Relaxed structures: ScIn2GaO6

Biaxial strain was applied to ScIn2GaO6 in the (10-10) plane. Positive strain is tensile. The atoms and the rest of the lattice relaxed, so that the only stress is the imposed one.

ScIn2GaO6 (R3), -3% biaxial strain in the (10-10) plane, relaxed in PBEsol (VASP):
10
Lattice="-2.5924 -4.5896 1.6067 0.0009 -4.5731 -3.1635 2.5915 -4.5896 1.6052" pbc="T T T"
O 0.733 -8.029 -1.609
O -1.103 -5.677 -1.591
O 1.883 -5.716 -0.227
Ga 0.01 -8.872 0.009
In -0.018 -4.938 0.043
In -0.021 -1.934 -0.019
Sc 0.016 -11.834 0.067
O -1.709 -8.021 0.169
O 0.942 -8.035 1.528
O -0.732 -5.706 1.873

ScIn2GaO6 (R3), -1.5% biaxial strain in the (10-10) plane, relaxed in PBEsol (VASP):
10
Lattice="-2.6324 -4.6581 1.5758 0.0006 -4.6489 -3.1233 2.6318 -4.6581 1.5748" pbc="T T T"
O 0.753 -8.157 -1.594
O -1.133 -5.777 -1.572
O 1.905 -5.797 -0.227
Sc 0.007 -12.002 0.037
Ga 0.005 -9.018 0.006
In -0.009 -4.996 0.023
In -0.01 -1.973 -0.01
O -1.733 -8.153 0.149
O 0.965 -8.159 1.495
O -0.75 -5.792 1.83

ScIn2GaO6 (R3), +1.5% biaxial strain in the (10-10) plane, relaxed in PBEsol (VASP):
10
Lattice="-2.7118 -4.7934 1.5116 -0.0009 -4.8036 -3.0564 2.7127 -4.7934 1.5131" pbc="T T T"
O 0.787 -8.412 -1.581
O -1.187 -5.979 -1.545
O 1.951 -5.96 -0.232
Sc -0.004 -12.341 -0.04
Ga -0.004 -9.309 -0.009
In 0.007 -5.116 -0.023
In 0.01 -2.049 0.008
O -1.783 -8.413 0.098
O 1.004 -8.41 1.426
O -0.781 -5.963 1.74

ScIn2GaO6 (R3), +3% biaxial strain in the (10-10) plane, relaxed in PBEsol (VASP):
10
Lattice="-2.7513 -4.8604 1.4788 -0.002 -4.8824 -3.0304 2.7533 -4.8604 1.4823" pbc="T T T"
O 0.801 -8.541 -1.582
O -1.211 -6.081 -1.538
O 1.975 -6.041 -0.238
Sc -0.005 -12.512 -0.086
Ga -0.007 -9.452 -0.021
In 0.012 -5.178 -0.049
In 0.021 -2.084 0.016
O -1.809 -8.54 0.068
O 1.018 -8.537 1.389
O -0.795 -6.049 1.695

ScIn2GaO6 (R3), +3% biaxial strain in the (10-10) plane, other dimensions held, relaxed in PBEsol (VASP):
10
Lattice="-2.7523 -4.8677 1.5428 0 -4.8677 -3.0855 2.7523 -4.8677 1.5428" pbc="T T T"
O 0.8 -8.537 -1.585
O -1.198 -6.072 -1.548
O 1.98 -6.05 -0.222
Sc -0.002 -12.509 -0.014
Ga -0.005 -9.443 0.012
In 0.008 -5.181 -0.011
In 0.013 -2.077 0.011
O -1.819 -8.543 0.116
O 1.011 -8.545 1.467
O -0.787 -6.059 1.774
